Relaxed structures: NiAg2Al5

In NiAg2Al5, one Ag atom in 8 (next to 6 Ag and 6 Al) was replaced by Zn or Au. All runs used one cell of 32 atoms, in which the atoms and the lattice relaxed.

NiAg2Al5 (R3m), relaxed in r2SCAN:
{"group": "R3m", "cell": {"a": 2.853, "c": 52.564}, "sites": [["Ag", "3a", 0, 0, 0.3786], ["Ag", "3a", 0, 0, 0.8733], ["Al", "3a", 0, 0, 0.0027], ["Al", "3a", 0, 0, 0.1195], ["Al", "3a", 0, 0, 0.2499], ["Al", "3a", 0, 0, 0.4968], ["Al", "3a", 0, 0, 0.6263], ["Ni", "3a", 0, 0, 0.7531]]}

NiAg2Al5 (R3m), relaxed in PBEsol:
{"group": "R3m", "cell": {"a": 2.855, "c": 52.282}, "sites": [["Ag", "3a", 0, 0, 0.1268], ["Ag", "3a", 0, 0, 0.6213], ["Al", "3a", 0, 0, 0.3737], ["Al", "3a", 0, 0, 0.503], ["Al", "3a", 0, 0, 0.7505], ["Al", "3a", 0, 0, 0.8808], ["Al", "3a", 0, 0, 0.9968], ["Ni", "3a", 0, 0, 0.2472]]}

NiAg2Al5 (R3m), relaxed in HISS:
{"group": "R3m", "cell": {"a": 2.886, "c": 51.968}, "sites": [["Ag", "3a", 0, 0, 0.1263], ["Ag", "3a", 0, 0, 0.6216], ["Al", "3a", 0, 0, 0.3738], ["Al", "3a", 0, 0, 0.5032], ["Al", "3a", 0, 0, 0.7498], ["Al", "3a", 0, 0, 0.8812], ["Al", "3a", 0, 0, 0.9976], ["Ni", "3a", 0, 0, 0.2464]]}

NiAg2Al5 (R3m), relaxed in HSE06:
{"group": "R3m", "cell": {"a": 2.894, "c": 52.065}, "sites": [["Ag", "3a", 0, 0, 0.3784], ["Ag", "3a", 0, 0, 0.8736], ["Al", "3a", 0, 0, 0.0024], ["Al", "3a", 0, 0, 0.1189], ["Al", "3a", 0, 0, 0.2501], ["Al", "3a", 0, 0, 0.4969], ["Al", "3a", 0, 0, 0.6262], ["Ni", "3a", 0, 0, 0.7534]]}

Zn substituting for Ag (next to 6 Ag and 6 Al) in NiAg2Al5 (R3m), 1 in 8, relaxed in r2SCAN:
{"group": "R3m", "cell": {"a": 5.671, "c": 52.915}, "sites": [["Ag", "3a", 0, 0, 0.6212], ["Ag", "9b", 0.1667, 0.3334, 0.4602], ["Ag", "9b", 0.1667, 0.3334, 0.9546], ["Al", "3a", 0, 0, 0.3739], ["Al", "3a", 0, 0, 0.5034], ["Al", "3a", 0, 0, 0.7501], ["Al", "3a", 0, 0, 0.8803], ["Al", "3a", 0, 0, 0.9971], ["Al", "9b", 0.0003, 0.5001, 0.9973], ["Al", "9b", 0.0022, 0.5011, 0.7503], ["Al", "9b", 0.1668, 0.3335, 0.707], ["Al", "9b", 0.1669, 0.3337, 0.2139], ["Al", "9b", 0.1675, 0.3351, 0.8366], ["Ni", "3a", 0, 0, 0.2469], ["Ni", "9b", 0.1672, 0.3344, 0.5802], ["Zn", "3a", 0, 0, 0.1268]]}

Zn substituting for Ag (next to 6 Ag and 6 Al) in NiAg2Al5 (R3m), 1 in 8, relaxed in PBEsol:
{"group": "R3m", "cell": {"a": 5.674, "c": 52.695}, "sites": [["Ag", "3a", 0, 0, 0.3789], ["Ag", "9b", 0.0001, 0.5, 0.3788], ["Ag", "9b", 0.1667, 0.3333, 0.2064], ["Al", "3a", 0, 0, 0.0034], ["Al", "3a", 0, 0, 0.1195], ["Al", "3a", 0, 0, 0.2495], ["Al", "3a", 0, 0, 0.4969], ["Al", "3a", 0, 0, 0.6262], ["Al", "9b", 0.0001, 0.5001, 0.6265], ["Al", "9b", 0.0004, 0.5002, 0.1192], ["Al", "9b", 0.0016, 0.5008, 0.4969], ["Al", "9b", 0.1668, 0.3336, 0.3366], ["Al", "9b", 0.1677, 0.3354, 0.5828], ["Ni", "3a", 0, 0, 0.7528], ["Ni", "9b", 0.0014, 0.5007, 0.7528], ["Zn", "3a", 0, 0, 0.8731]]}

Zn substituting for Ag (next to 6 Ag and 6 Al) in NiAg2Al5 (R3m), 1 in 8, relaxed in HISS:
{"group": "R3m", "cell": {"a": 5.724, "c": 52.588}, "sites": [["Ag", "3a", 0, 0, 0.3789], ["Ag", "9b", 0.0003, 0.5001, 0.3789], ["Ag", "9b", 0.1667, 0.3334, 0.2066], ["Al", "3a", 0, 0, 0.0028], ["Al", "3a", 0, 0, 0.119], ["Al", "3a", 0, 0, 0.2501], ["Al", "3a", 0, 0, 0.4964], ["Al", "3a", 0, 0, 0.6261], ["Al", "9b", 0.0001, 0.5001, 0.0026], ["Al", "9b", 0.0004, 0.5002, 0.6263], ["Al", "9b", 0.0007, 0.5004, 0.1187], ["Al", "9b", 0.0014, 0.5007, 0.4965], ["Al", "9b", 0.1678, 0.3356, 0.5833], ["Ni", "3a", 0, 0, 0.7538], ["Ni", "9b", 0.0017, 0.5008, 0.7537], ["Zn", "3a", 0, 0, 0.8732]]}

Zn substituting for Ag (next to 6 Ag and 6 Al) in NiAg2Al5 (R3m), 1 in 8, relaxed in HSE06:
{"group": "R3m", "cell": {"a": 5.741, "c": 52.701}, "sites": [["Ag", "3a", 0, 0, 0.6212], ["Ag", "9b", 0, 0.5, 0.1267], ["Ag", "9b", 0.1668, 0.3336, 0.9545], ["Al", "3a", 0, 0, 0.3739], ["Al", "3a", 0, 0, 0.5034], ["Al", "3a", 0, 0, 0.75], ["Al", "3a", 0, 0, 0.8809], ["Al", "3a", 0, 0, 0.9971], ["Al", "9b", 0.0021, 0.5011, 0.7501], ["Al", "9b", 0.1667, 0.3334, 0.3306], ["Al", "9b", 0.1669, 0.3337, 0.707], ["Al", "9b", 0.167, 0.334, 0.2145], ["Al", "9b", 0.1673, 0.3346, 0.8368], ["Ni", "3a", 0, 0, 0.2464], ["Ni", "9b", 0.1674, 0.3347, 0.5798], ["Zn", "3a", 0, 0, 0.1268]]}

Au substituting for Ag (next to 6 Ag and 6 Al) in NiAg2Al5 (R3m), 1 in 8, relaxed in r2SCAN:
{"group": "R3m", "cell": {"a": 5.723, "c": 52.25}, "sites": [["Ag", "3a", 0, 0, 0.3787], ["Ag", "9b", 0, 0.5, 0.3785], ["Ag", "9b", 0, 0.5, 0.8733], ["Al", "3a", 0, 0, 0.0025], ["Al", "3a", 0, 0, 0.1197], ["Al", "3a", 0, 0, 0.2502], ["Al", "3a", 0, 0, 0.4965], ["Al", "3a", 0, 0, 0.6262], ["Al", "9b", 0.0002, 0.5001, 0.0025], ["Al", "9b", 0.0003, 0.5001, 0.6261], ["Al", "9b", 0.0006, 0.5003, 0.4972], ["Al", "9b", 0.1667, 0.3334, 0.453], ["Al", "9b", 0.167, 0.3341, 0.5829], ["Au", "3a", 0, 0, 0.8736], ["Ni", "3a", 0, 0, 0.7531], ["Ni", "9b", 0.0016, 0.5008, 0.7531]]}

Au substituting for Ag (next to 6 Ag and 6 Al) in NiAg2Al5 (R3m), 1 in 8, relaxed in PBEsol:
{"group": "R3m", "cell": {"a": 5.727, "c": 51.988}, "sites": [["Ag", "3a", 0, 0, 0.3787], ["Ag", "9b", 0.0001, 0.5, 0.3786], ["Ag", "9b", "1/6", "1/3", 0.2066], ["Al", "3a", 0, 0, 0.0031], ["Al", "3a", 0, 0, 0.1194], ["Al", "3a", 0, 0, 0.2498], ["Al", "3a", 0, 0, 0.4968], ["Al", "3a", 0, 0, 0.6263], ["Al", "9b", 0, 0.5, 0.1194], ["Al", "9b", 0.0002, 0.5001, 0.0031], ["Al", "9b", 0.0003, 0.5001, 0.6262], ["Al", "9b", 0.0003, 0.5001, 0.4974], ["Al", "9b", 0.1669, 0.3338, 0.5827], ["Au", "3a", 0, 0, 0.8735], ["Ni", "3a", 0, 0, 0.7528], ["Ni", "9b", 0.0012, 0.5006, 0.7528]]}

Au substituting for Ag (next to 6 Ag and 6 Al) in NiAg2Al5 (R3m), 1 in 8, relaxed in HISS:
{"group": "R3m", "cell": {"a": 5.788, "c": 51.651}, "sites": [["Ag", "3a", 0, 0, 0.3786], ["Ag", "9b", 0, 0.5, 0.8736], ["Ag", "9b", 0.0001, 0.5, 0.3783], ["Al", "3a", 0, 0, 0.0022], ["Al", "3a", 0, 0, 0.1191], ["Al", "3a", 0, 0, 0.2504], ["Al", "3a", 0, 0, 0.4965], ["Al", "3a", 0, 0, 0.6261], ["Al", "9b", 0.0001, 0.5001, 0.626], ["Al", "9b", 0.0005, 0.5002, 0.0022], ["Al", "9b", 0.0011, 0.5005, 0.4973], ["Al", "9b", 0.1668, 0.3335, 0.4523], ["Al", "9b", 0.167, 0.334, 0.5831], ["Au", "3a", 0, 0, 0.874], ["Ni", "3a", 0, 0, 0.7537], ["Ni", "9b", 0.0023, 0.5011, 0.7537]]}

Au substituting for Ag (next to 6 Ag and 6 Al) in NiAg2Al5 (R3m), 1 in 8, relaxed in HSE06:
{"group": "R3m", "cell": {"a": 5.802, "c": 51.789}, "sites": [["Ag", "3a", 0, 0, 0.3785], ["Ag", "9b", 0, 0.5, 0.8735], ["Ag", "9b", 0.0001, 0.5, 0.3783], ["Al", "3a", 0, 0, 0.0023], ["Al", "3a", 0, 0, 0.1193], ["Al", "3a", 0, 0, 0.2503], ["Al", "3a", 0, 0, 0.4966], ["Al", "3a", 0, 0, 0.6261], ["Al", "9b", 0.0001, 0.5001, 0.626], ["Al", "9b", 0.0005, 0.5002, 0.0023], ["Al", "9b", 0.0009, 0.5005, 0.4974], ["Al", "9b", 0.1667, 0.3335, 0.4524], ["Al", "9b", 0.167, 0.334, 0.583], ["Au", "3a", 0, 0, 0.8739], ["Ni", "3a", 0, 0, 0.7535], ["Ni", "9b", 0.0024, 0.5012, 0.7535]]}
